Computed properties of CuNiSeTe (R3m)

This crystal was built from CuFeSeTe (R3m; itself made from MnSe by substitution) by replacing Fe by Ni.

Method
Structure relaxed by PBEsol in the program VASP. Relaxed separately: the machine-learned potential PET-OMat-S.

Computing times, on virtual CPUs of a shared server
Method | k-points | One run
PBEsol (VASP) | 12×12×12 | 3 min on 1 CPU
PET-OMat-S | n/a | under 1 s on 1 CPU
One run is the wall time to compute the 4-atom cell from scratch, at fixed geometry with those k-points, plus any analysis of its bands, orbitals and charges, which differs between methods.

The density of states is a broadened average over interpolated bands, and can be 20% or more from the value at the Fermi level itself. The properties listed below are for a state with no moment on Ni. The Fermi velocity is from interpolated bands, which at times puts it 10 to 20% too low.

Properties
Property | Method and value
Formation energy (eV/atom) | PBEsol gives −0.111, PET-OMat-S gives −0.076
Volume per atom (Å³) | PBEsol gives 17.08, PET-OMat-S gives 17.85
Bulk modulus (GPa) | PET-OMat-S gives 85
Density of states at E_F (states/eV per atom) | PBEsol gives 0.61
Mean Fermi velocity (10⁵ m/s) | PBEsol gives 5.5

It has no band gap in PBEsol.

Stability
At 0 K, PET-OMat-S finds no imaginary vibration in a supercell of 32 atoms.

Structure
The crystal is trigonal (R3m). Its primitive cell in extended XYZ format, in Å:
4
Lattice="-3.6503 0 0 1.8251 -3.1612 0 1.8251 1.0537 5.9209" pbc="T T T"
Ni 0 -2.107 5.8
Cu 1.825 -1.054 3.108
Se 0 0 4.527
Te 0 -2.107 1.367